Relaxed structures: RhCo3Pt

Films of RhCo3Pt with (11-20) faces were cut to different thicknesses. Each has the bulk's composition, and bare surfaces. The in-plane lattice was held at the bulk's, and all atoms relaxed.

RhCo3Pt (R3m), spin-polarized, relaxed in r2SCAN:
{"group": "R3m", "cell": {"a": 2.63, "c": 31.62}, "sites": [["Co", "3a", 0, 0, 0.3944], ["Co", "3a", 0, 0, 0.6039], ["Co", "3a", 0, 0, 0], ["Pt", "3a", 0, 0, 0.7963], ["Rh", "3a", 0, 0, 0.2055]]}

The (11-20) surface of RhCo3Pt (R3m), 3.9 Å film, spin-polarized, relaxed in r2SCAN:
15
Lattice="10.6496 0.0114 0 -0.6545 4.5085 0 0 0 15.6131" pbc="T T F"
Pt 6.038 3.213 6.423
Rh 3.921 1.296 6.499
Co 8.567 0.425 6.69
Co -0.323 2.275 6.722
Co 1.462 4.09 6.71
Co -0.001 0.015 7.807
Pt 6.307 0.945 7.807
Co 1.83 1.822 7.807
Co 8.186 2.682 7.807
Rh 3.664 3.567 7.807
Co 8.567 0.425 8.923
Co -0.323 2.275 8.891
Co 1.462 4.09 8.903
Rh 3.921 1.296 9.115
Pt 6.038 3.213 9.19

The (11-20) surface of RhCo3Pt (R3m), 3.9 Å film, spin-polarized, relaxed in PBEsol:
15
Lattice="10.5022 0 0 -0.6502 4.4791 0 0 0 15.6131" pbc="T T F"
Pt 5.956 3.163 6.447
Rh 3.883 1.302 6.566
Co 8.459 0.456 6.694
Co 10.168 2.247 6.714
Co 1.421 4.033 6.709
Co 0 0.016 7.807
Pt 6.243 0.916 7.807
Co 1.742 1.815 7.807
Co 8.108 2.663 7.807
Rh 3.602 3.541 7.807
Co 8.459 0.456 8.919
Co 10.168 2.247 8.899
Co 1.421 4.033 8.904
Rh 3.883 1.302 9.047
Pt 5.956 3.163 9.166

The (11-20) surface of RhCo3Pt (R3m), 5.2 Å film, spin-polarized, relaxed in r2SCAN:
20
Lattice="10.6496 0.0114 0 -0.6545 4.5085 0 0 0 16.9197" pbc="T T F"
Pt 6.061 3.252 6.396
Rh 3.897 1.246 6.488
Co 8.573 0.488 6.794
Co -0.326 2.277 6.85
Co 1.444 4.022 6.813
Pt 6.306 0.982 7.688
Co 8.212 2.775 7.733
Rh 3.671 3.524 7.708
Co -0.003 0.016 7.799
Co 1.818 1.752 7.769
Co -0.33 2.27 9.12
Co 8.54 0.521 9.187
Rh 3.998 1.269 9.212
Pt 5.979 3.236 9.231
Co 1.49 4.007 9.151
Co 0.001 0.023 10.07
Co 1.771 1.768 10.106
Co 8.245 2.742 10.126
Rh 3.57 3.5 10.432
Pt 6.389 0.998 10.524

The (11-20) surface of RhCo3Pt (R3m), 5.2 Å film, spin-polarized, relaxed in PBEsol:
20
Lattice="10.5022 0 0 -0.6502 4.4791 0 0 0 16.9197" pbc="T T F"
Pt 5.957 3.212 6.423
Rh 3.851 1.265 6.517
Co 8.468 0.501 6.782
Co -0.318 2.237 6.831
Co 1.412 3.977 6.792
Pt 6.223 0.958 7.699
Rh 3.607 3.522 7.729
Co 1.781 1.725 7.781
Co 8.104 2.76 7.755
Co 9.85 4.479 7.798
Co 10.175 2.239 9.122
Co 1.456 3.965 9.139
Co 8.429 0.52 9.164
Rh 3.932 1.282 9.19
Pt 5.898 3.197 9.221
Co 1.737 1.738 10.128
Co 8.143 2.74 10.138
Co -0.643 4.477 10.089
Rh 3.526 3.504 10.402
Pt 6.282 0.972 10.497

The (11-20) surface of RhCo3Pt (R3m), 6.5 Å film, spin-polarized, relaxed in r2SCAN:
25
Lattice="10.6496 0.0114 0 -0.6545 4.5085 0 0 0 18.2263" pbc="T T F"
Pt 6.086 3.215 6.413
Rh 3.888 1.282 6.501
Co 8.625 0.465 6.766
Co -0.324 2.284 6.835
Co 1.401 4.062 6.801
Pt 6.317 0.945 7.649
Rh 3.625 3.54 7.695
Co 1.797 1.785 7.847
Co 8.23 2.698 7.778
Co -0.003 0.012 7.898
Co 8.551 0.601 9.113
Rh 3.951 1.291 9.113
Co 10.302 2.291 9.113
Pt 6.022 3.204 9.113
Co 1.51 4.005 9.113
Co -0.003 0.012 10.329
Co 1.797 1.785 10.379
Co 8.23 2.698 10.448
Rh 3.625 3.54 10.531
Pt 6.317 0.945 10.577
Co -0.324 2.284 11.391
Co 1.401 4.062 11.425
Co 8.625 0.465 11.46
Rh 3.888 1.282 11.726
Pt 6.086 3.215 11.813

The (11-20) surface of RhCo3Pt (R3m), 6.5 Å film, spin-polarized, relaxed in PBEsol:
25
Lattice="10.5022 0 0 -0.6502 4.4791 0 0 0 18.2263" pbc="T T F"
Pt 5.979 3.186 6.419
Rh 3.839 1.295 6.536
Co 8.51 0.463 6.772
Co -0.309 2.229 6.823
Co 1.368 4.02 6.794
Pt 6.238 0.937 7.67
Rh 3.575 3.538 7.72
Co 1.75 1.76 7.848
Co 8.138 2.708 7.804
Co 9.846 4.477 7.889
Co 8.419 0.55 9.113
Rh 3.903 1.297 9.113
Co 10.162 2.248 9.113
Pt 5.93 3.173 9.113
Co 1.468 3.974 9.113
Co 9.846 4.477 10.337
Co 1.75 1.76 10.379
Co 8.138 2.708 10.423
Rh 3.575 3.538 10.507
Pt 6.238 0.937 10.556
Co -0.309 2.229 11.403
Co 1.368 4.02 11.433
Co 8.51 0.463 11.454
Rh 3.839 1.295 11.691
Pt 5.979 3.186 11.807

The (11-20) surface of RhCo3Pt (R3m), 7.8 Å film, spin-polarized, relaxed in r2SCAN:
30
Lattice="10.6496 0.0114 0 -0.6545 4.5085 0 0 0 19.5328" pbc="T T F"
Pt 6.075 3.234 6.367
Rh 3.88 1.276 6.467
Co 8.622 0.464 6.815
Co 1.387 4.06 6.843
Co -0.32 2.265 6.912
Pt 6.311 0.965 7.631
Rh 3.624 3.547 7.682
Co 1.804 1.784 7.841
Co 8.231 2.72 7.788
Co -0.001 0.009 7.92
Rh 3.951 1.285 9.088
Pt 6.02 3.219 9.068
Co 8.564 0.561 9.193
Co 10.32 2.27 9.196
Co 1.5 3.981 9.172
Co 10.647 0.016 10.336
Co 8.237 2.815 10.34
Co 1.827 1.727 10.361
Rh 3.623 3.539 10.445
Pt 6.347 0.964 10.465
Co -0.328 2.263 11.613
Co 8.558 0.466 11.744
Co 1.476 4.039 11.691
Rh 3.951 1.292 11.851
Pt 5.984 3.219 11.902
Co 0.007 0.01 12.621
Co 1.714 1.806 12.689
Co 8.294 2.718 12.718
Rh 3.553 3.53 13.066
Pt 6.402 0.98 13.166

The (11-20) surface of RhCo3Pt (R3m), 7.8 Å film, spin-polarized, relaxed in PBEsol:
30
Lattice="10.5022 0 0 -0.6502 4.4791 0 0 0 19.5328" pbc="T T F"
Pt 5.962 3.182 6.39
Rh 3.852 1.299 6.521
Co 8.509 0.453 6.801
Co 1.364 4.024 6.836
Co -0.31 2.232 6.876
Pt 6.249 0.936 7.659
Co 1.745 1.77 7.839
Co 8.135 2.7 7.8
Rh 3.57 3.545 7.751
Co 0 0.005 7.91
Rh 3.89 1.294 9.084
Pt 5.936 3.173 9.09
Co 8.458 0.521 9.16
Co 10.165 2.244 9.175
Co 1.439 3.976 9.165
Co 10.49 0.005 10.358
Pt 6.261 0.933 10.443
Co 1.765 1.737 10.368
Co 8.133 2.761 10.373
Rh 3.565 3.533 10.449
Co -0.325 2.245 11.623
Co 8.46 0.461 11.733
Co 1.42 4.009 11.694
Rh 3.895 1.305 11.782
Pt 5.924 3.176 11.874
Co 1.689 1.785 12.697
Co 8.184 2.692 12.732
Co -0.635 4.472 12.657
Rh 3.526 3.538 13.012
Pt 6.287 0.942 13.143
